Crystal record: Bi2S2Te (C2/m)

This crystal was derived from Bi2Se2Te (R-3m) by replacing Se by S.

How was it computed?
We optimised the atoms and lattice with plane-wave r2SCAN+D3(BJ) in our DFT code, keeping the symmetry. For comparison we relaxed it with the hybrid HSE06+D3(BJ) (our DFT code) and rVV10 (our DFT code).

Computing times, on virtual CPUs of a shared Intel Xeon server
Method | k-points | One run
r2SCAN+D3(BJ) (our DFT code) | 7×7×3 | 74 s on 1 CPU
r2SCAN+D3(BJ) (GPAW) | 7×7×3 | not given
rVV10 (our DFT code) | 7×7×3 | 54 s on 1 CPU
GLLB-SC (GPAW) | 7×7×3 | not given
PBE0 (PySCF) | 4×4×2 | not given
HSE06+D3(BJ) (our DFT code) | 4×4×2 | 75 s on 1 CPU
One run is the wall time to compute the 5-atom cell from scratch, at fixed geometry with those k-points, plus any analysis of its bands, orbitals and charges, which differs between methods. Semilocal runs correct the energies, forces and stresses of HSE06+D3(BJ) (our DFT code) for a coarse k-mesh, and a single run's time leaves them out.

To within 0.02 Å, the relaxed crystal has the higher symmetry R-3m. In a test of crystals so near a higher symmetry, about one in twenty had stopped over 1 meV per atom short of its minimum. Spin-orbit coupling is left out of the properties listed below, though the crystal holds Bi and Te. The formation energy's elemental references include the S8 molecule. HSE06+D3(BJ) (our DFT code): In tests on layered crystals, this functional made a layer's own lattice about 1% too small, and put the layers about 3% too close. The HSE06+D3(BJ) k-mesh is coarse, which can put its gap about 0.05 eV off.

Where are the atoms?
{"space_group": "C2/m (No. 12)", "abc_angstrom": [7.198, 4.156, 9.926], "angles": [90, 103.98, 90], "sites": [["S", "4i", 0.2124, 0, 0.6371], ["Te", "2a", 0, 0, 0], ["Bi", "4i", 0.4079, 0, 0.2237]]}

What does the calculation predict?
Property | Method and value
Band gap (eV) | r2SCAN+D3(BJ) gives 1.40, HSE06+D3(BJ) gives 1.64, rVV10 gives 0.90
Formation energy (eV/atom) | r2SCAN+D3(BJ) gives −0.354, HSE06+D3(BJ) gives −0.349, rVV10 gives −0.342
Volume per atom (Å³) | r2SCAN+D3(BJ) gives 28.82, HSE06+D3(BJ) gives 27.18, rVV10 gives 29.74
Bulk modulus (GPa) | HSE06+D3(BJ) gives 42, rVV10 gives 37

In r2SCAN+D3(BJ) the gap is indirect; the valence edge is mainly S p; the conduction edge is mainly Bi p. PBE0 typically makes a semiconductor's gap 0.5 eV too wide. The hybrid PBE0 in the program PySCF disagrees on the band gap, giving 2.28 eV. GLLB-SC in the program GPAW disagrees on the band gap, giving 2.28 eV.

What is known of its stability?
At 0 K, r2SCAN+D3(BJ) finds no imaginary vibration at the zone centre.